Relaxed structures: MoFeB2

Biaxial strain was applied to MoFeB2 in the (100) plane. Positive strain is tensile. Indices refer to the conventional cell of the ordered crystal (Pmc21). The atoms and the rest of the lattice relaxed, so that the only stress is the imposed one.

MoFeB2 (Pmc21), -2% biaxial strain in the (100) plane, spin-polarized, relaxed in PBEsol (GPAW):
{"group": "Pmc2_1", "cell": {"a": 3.023, "b": 4.24, "c": 5.556}, "sites": [["B", "2a", 0, 0.3832, 0.0354], ["B", "2b", 0.5, 0.1719, 0.9706], ["Fe", "2b", 0.5, 0.3689, 0.319], ["Mo", "2a", 0, 0.1228, 0.675]]}

MoFeB2 (Pmc21), -1% biaxial strain in the (100) plane, spin-polarized, relaxed in PBEsol (GPAW):
{"group": "Pmc2_1", "cell": {"a": 2.998, "b": 4.283, "c": 5.612}, "sites": [["B", "2a", 0, 0.3833, 0.0351], ["B", "2b", 0.5, 0.1732, 0.9711], ["Fe", "2b", 0.5, 0.3697, 0.3185], ["Mo", "2a", 0, 0.1226, 0.6753]]}

MoFeB2 (Pmc21), +1% biaxial strain in the (100) plane, spin-polarized, relaxed in PBEsol (GPAW):
{"group": "Pmc2_1", "cell": {"a": 2.953, "b": 4.37, "c": 5.726}, "sites": [["B", "2a", 0, 0.3841, 0.0346], ["B", "2b", 0.5, 0.1758, 0.9721], ["Fe", "2b", 0.5, 0.3722, 0.3174], ["Mo", "2a", 0, 0.1216, 0.6759]]}

MoFeB2 (Pmc21), +2% biaxial strain in the (100) plane, spin-polarized, relaxed in PBEsol (GPAW):
{"group": "Pmc2_1", "cell": {"a": 2.931, "b": 4.413, "c": 5.782}, "sites": [["B", "2a", 0, 0.3849, 0.0344], ["B", "2b", 0.5, 0.1771, 0.9726], ["Fe", "2b", 0.5, 0.3741, 0.3168], ["Mo", "2a", 0, 0.1206, 0.6762]]}

MoFeB2 (Pmc21), +2% biaxial strain in the (100) plane, other dimensions held, spin-polarized, relaxed in PBEsol (GPAW):
{"group": "Pmc2_1", "cell": {"a": 2.975, "b": 4.413, "c": 5.782}, "sites": [["B", "2a", 0, 0.3829, 0.0345], ["B", "2b", 0.5, 0.176, 0.9722], ["Fe", "2b", 0.5, 0.3728, 0.3168], ["Mo", "2a", 0, 0.1219, 0.6765]]}
